Relaxed structures: HfSiO4

Biaxial strain was applied to HfSiO4 in the (110) plane. Positive strain is tensile. The atoms and the rest of the lattice relaxed, so that the only stress is the imposed one.

HfSiO4 (I41/amd), relaxed in r2SCAN0 (our DFT code):
{"group": "I4_1/amd", "origin": 2, "cell": {"a": 6.555, "c": 5.94}, "sites": [["Hf", "4b", 0, 0.25, 0.375], ["O", "16h", 0, 0.0657, 0.6951], ["Si", "4a", 0, 0.25, 0.875]]}

HfSiO4 (I41/amd), relaxed in vdW-DF-cx (SIESTA):
{"group": "I4_1/amd", "origin": 2, "cell": {"a": 6.576, "c": 6.003}, "sites": [["Hf", "4a", 0, 0.25, 0.875], ["O", "16h", 0, 0.0643, 0.1921], ["Si", "4b", 0, 0.25, 0.375]]}

HfSiO4 (I41/amd), -2% biaxial strain in the (110) plane, relaxed in HSE06 (our DFT code):
{"group": "Fddd", "origin": 2, "cell": {"a": 5.84, "b": 9.135, "c": 9.541}, "sites": [["Hf", "8b", 0.125, 0.125, 0.625], ["O", "32h", 0.056, 0.2819, 0.4662], ["Si", "8a", 0.125, 0.125, 0.125]]}

HfSiO4 (I41/amd), -2% biaxial strain in the (110) plane, relaxed in PBEsol (our DFT code):
{"group": "Fddd", "origin": 2, "cell": {"a": 5.847, "b": 9.122, "c": 9.529}, "sites": [["Hf", "8b", 0.125, 0.125, 0.625], ["O", "32h", 0.0572, 0.2816, 0.4667], ["Si", "8a", 0.125, 0.125, 0.125]]}

HfSiO4 (I41/amd), -2% biaxial strain in the (110) plane, relaxed in r2SCAN (our DFT code):
{"group": "Fddd", "origin": 2, "cell": {"a": 5.852, "b": 9.122, "c": 9.526}, "sites": [["Hf", "8b", 0.125, 0.125, 0.625], ["O", "32h", 0.0555, 0.2817, 0.4665], ["Si", "8a", 0.125, 0.125, 0.125]]}

HfSiO4 (I41/amd), -2% biaxial strain in the (110) plane, relaxed in LDA (VASP):
{"group": "Fddd", "origin": 2, "cell": {"a": 5.808, "b": 9.025, "c": 9.428}, "sites": [["Hf", "8b", 0.125, 0.125, 0.625], ["O", "32h", 0.058, 0.2813, 0.4673], ["Si", "8a", 0.125, 0.125, 0.125]]}

HfSiO4 (I41/amd), -2% biaxial strain in the (110) plane, relaxed in r2SCAN0 (our DFT code):
{"group": "Fddd", "origin": 2, "cell": {"a": 5.822, "b": 9.085, "c": 9.488}, "sites": [["Hf", "8b", 0.125, 0.125, 0.625], ["O", "32h", 0.0553, 0.2817, 0.4663], ["Si", "8a", 0.125, 0.125, 0.125]]}

HfSiO4 (I41/amd), -1% biaxial strain in the (110) plane, relaxed in HSE06 (our DFT code):
{"group": "Fddd", "origin": 2, "cell": {"a": 5.9, "b": 9.228, "c": 9.43}, "sites": [["Hf", "8b", 0.125, 0.125, 0.625], ["O", "32h", 0.0559, 0.2825, 0.4666], ["Si", "8a", 0.125, 0.125, 0.125]]}

HfSiO4 (I41/amd), -1% biaxial strain in the (110) plane, relaxed in PBEsol (our DFT code):
{"group": "Fddd", "origin": 2, "cell": {"a": 5.906, "b": 9.215, "c": 9.418}, "sites": [["Hf", "8b", 0.125, 0.125, 0.625], ["O", "32h", 0.0571, 0.2822, 0.4671], ["Si", "8a", 0.125, 0.125, 0.125]]}

HfSiO4 (I41/amd), -1% biaxial strain in the (110) plane, relaxed in r2SCAN (our DFT code):
{"group": "Fddd", "origin": 2, "cell": {"a": 5.912, "b": 9.215, "c": 9.416}, "sites": [["Hf", "8b", 0.125, 0.125, 0.625], ["O", "32h", 0.0554, 0.2822, 0.467], ["Si", "8a", 0.125, 0.125, 0.125]]}

HfSiO4 (I41/amd), -1% biaxial strain in the (110) plane, relaxed in LDA (VASP):
{"group": "Fddd", "origin": 2, "cell": {"a": 5.868, "b": 9.117, "c": 9.318}, "sites": [["Hf", "8b", 0.125, 0.125, 0.625], ["O", "32h", 0.058, 0.2818, 0.4676], ["Si", "8a", 0.125, 0.125, 0.125]]}

HfSiO4 (I41/amd), -1% biaxial strain in the (110) plane, relaxed in r2SCAN0 (our DFT code):
{"group": "Fddd", "origin": 2, "cell": {"a": 5.881, "b": 9.178, "c": 9.379}, "sites": [["Hf", "8b", 0.125, 0.125, 0.625], ["O", "32h", 0.0551, 0.2824, 0.4668], ["Si", "8a", 0.125, 0.125, 0.125]]}

HfSiO4 (I41/amd), +1% biaxial strain in the (110) plane, relaxed in HSE06 (our DFT code):
{"group": "Fddd", "origin": 2, "cell": {"a": 6.019, "b": 9.214, "c": 9.415}, "sites": [["Hf", "8a", 0.125, 0.125, 0.125], ["O", "32h", 0.0553, 0.2827, 0.9667], ["Si", "8b", 0.125, 0.125, 0.625]]}

HfSiO4 (I41/amd), +1% biaxial strain in the (110) plane, relaxed in PBEsol (our DFT code):
{"group": "Fddd", "origin": 2, "cell": {"a": 6.026, "b": 9.2, "c": 9.402}, "sites": [["Hf", "8a", 0.125, 0.125, 0.125], ["O", "32h", 0.0566, 0.2824, 0.9671], ["Si", "8b", 0.125, 0.125, 0.625]]}

HfSiO4 (I41/amd), +1% biaxial strain in the (110) plane, relaxed in r2SCAN (our DFT code):
{"group": "Fddd", "origin": 2, "cell": {"a": 6.031, "b": 9.201, "c": 9.401}, "sites": [["Hf", "8a", 0.125, 0.125, 0.125], ["O", "32h", 0.0548, 0.2824, 0.967], ["Si", "8b", 0.125, 0.125, 0.625]]}

HfSiO4 (I41/amd), +1% biaxial strain in the (110) plane, relaxed in LDA (VASP):
{"group": "Fddd", "origin": 2, "cell": {"a": 5.986, "b": 9.102, "c": 9.301}, "sites": [["Hf", "8a", 0.125, 0.125, 0.125], ["O", "32h", 0.0576, 0.2821, 0.9675], ["Si", "8b", 0.125, 0.125, 0.625]]}

HfSiO4 (I41/amd), +1% biaxial strain in the (110) plane, relaxed in r2SCAN0 (our DFT code):
{"group": "Fddd", "origin": 2, "cell": {"a": 6.0, "b": 9.163, "c": 9.363}, "sites": [["Hf", "8a", 0.125, 0.125, 0.125], ["O", "32h", 0.0546, 0.2825, 0.9668], ["Si", "8b", 0.125, 0.125, 0.625]]}

HfSiO4 (I41/amd), +2% biaxial strain in the (110) plane, relaxed in HSE06 (our DFT code):
{"group": "Fddd", "origin": 2, "cell": {"a": 6.079, "b": 9.107, "c": 9.508}, "sites": [["Hf", "8a", 0.125, 0.125, 0.125], ["O", "32h", 0.0549, 0.2825, 0.9664], ["Si", "8b", 0.125, 0.125, 0.625]]}

HfSiO4 (I41/amd), +2% biaxial strain in the (110) plane, relaxed in PBEsol (our DFT code):
{"group": "Fddd", "origin": 2, "cell": {"a": 6.085, "b": 9.092, "c": 9.495}, "sites": [["Hf", "8a", 0.125, 0.125, 0.125], ["O", "32h", 0.0562, 0.2823, 0.967], ["Si", "8b", 0.125, 0.125, 0.625]]}

HfSiO4 (I41/amd), +2% biaxial strain in the (110) plane, relaxed in r2SCAN (our DFT code):
{"group": "Fddd", "origin": 2, "cell": {"a": 6.091, "b": 9.095, "c": 9.494}, "sites": [["Hf", "8a", 0.125, 0.125, 0.125], ["O", "32h", 0.0543, 0.2822, 0.9668], ["Si", "8b", 0.125, 0.125, 0.625]]}

HfSiO4 (I41/amd), +2% biaxial strain in the (110) plane, relaxed in LDA (VASP):
{"group": "Fddd", "origin": 2, "cell": {"a": 6.045, "b": 8.994, "c": 9.393}, "sites": [["Hf", "8a", 0.125, 0.125, 0.125], ["O", "32h", 0.0573, 0.2821, 0.9674], ["Si", "8b", 0.125, 0.125, 0.625]]}

HfSiO4 (I41/amd), +2% biaxial strain in the (110) plane, relaxed in r2SCAN0 (our DFT code):
{"group": "Fddd", "origin": 2, "cell": {"a": 6.059, "b": 9.057, "c": 9.456}, "sites": [["Hf", "8a", 0.125, 0.125, 0.125], ["O", "32h", 0.0541, 0.2823, 0.9666], ["Si", "8b", 0.125, 0.125, 0.625]]}

HfSiO4 (I41/amd), +2% biaxial strain in the (110) plane, relaxed in vdW-DF-cx (SIESTA):
{"group": "Fddd", "origin": 2, "cell": {"a": 6.123, "b": 9.082, "c": 9.486}, "sites": [["Hf", "8a", 0.125, 0.125, 0.125], ["O", "32h", 0.0572, 0.282, 0.9677], ["Si", "8b", 0.125, 0.125, 0.625]]}

HfSiO4 (I41/amd), +2% biaxial strain in the (110) plane, other dimensions held, relaxed in HSE06 (our DFT code):
{"group": "Fddd", "origin": 2, "cell": {"a": 6.079, "b": 9.321, "c": 9.508}, "sites": [["Hf", "8a", 0.125, 0.125, 0.125], ["O", "32h", 0.0555, 0.2833, 0.9662], ["Si", "8b", 0.125, 0.125, 0.625]]}

HfSiO4 (I41/amd), +2% biaxial strain in the (110) plane, other dimensions held, relaxed in PBEsol (our DFT code):
{"group": "Fddd", "origin": 2, "cell": {"a": 6.085, "b": 9.308, "c": 9.495}, "sites": [["Hf", "8a", 0.125, 0.125, 0.125], ["O", "32h", 0.0568, 0.283, 0.9666], ["Si", "8b", 0.125, 0.125, 0.625]]}

HfSiO4 (I41/amd), +2% biaxial strain in the (110) plane, other dimensions held, relaxed in r2SCAN (our DFT code):
{"group": "Fddd", "origin": 2, "cell": {"a": 6.091, "b": 9.308, "c": 9.494}, "sites": [["Hf", "8a", 0.125, 0.125, 0.125], ["O", "32h", 0.0549, 0.283, 0.9665], ["Si", "8b", 0.125, 0.125, 0.625]]}

HfSiO4 (I41/amd), +2% biaxial strain in the (110) plane, other dimensions held, relaxed in LDA (VASP):
{"group": "Fddd", "origin": 2, "cell": {"a": 6.045, "b": 9.209, "c": 9.393}, "sites": [["Hf", "8a", 0.125, 0.125, 0.125], ["O", "32h", 0.0578, 0.2826, 0.9671], ["Si", "8b", 0.125, 0.125, 0.625]]}

HfSiO4 (I41/amd), +2% biaxial strain in the (110) plane, other dimensions held, relaxed in r2SCAN0 (our DFT code):
{"group": "Fddd", "origin": 2, "cell": {"a": 6.059, "b": 9.27, "c": 9.456}, "sites": [["Hf", "8a", 0.125, 0.125, 0.125], ["O", "32h", 0.0547, 0.2831, 0.9663], ["Si", "8b", 0.125, 0.125, 0.625]]}
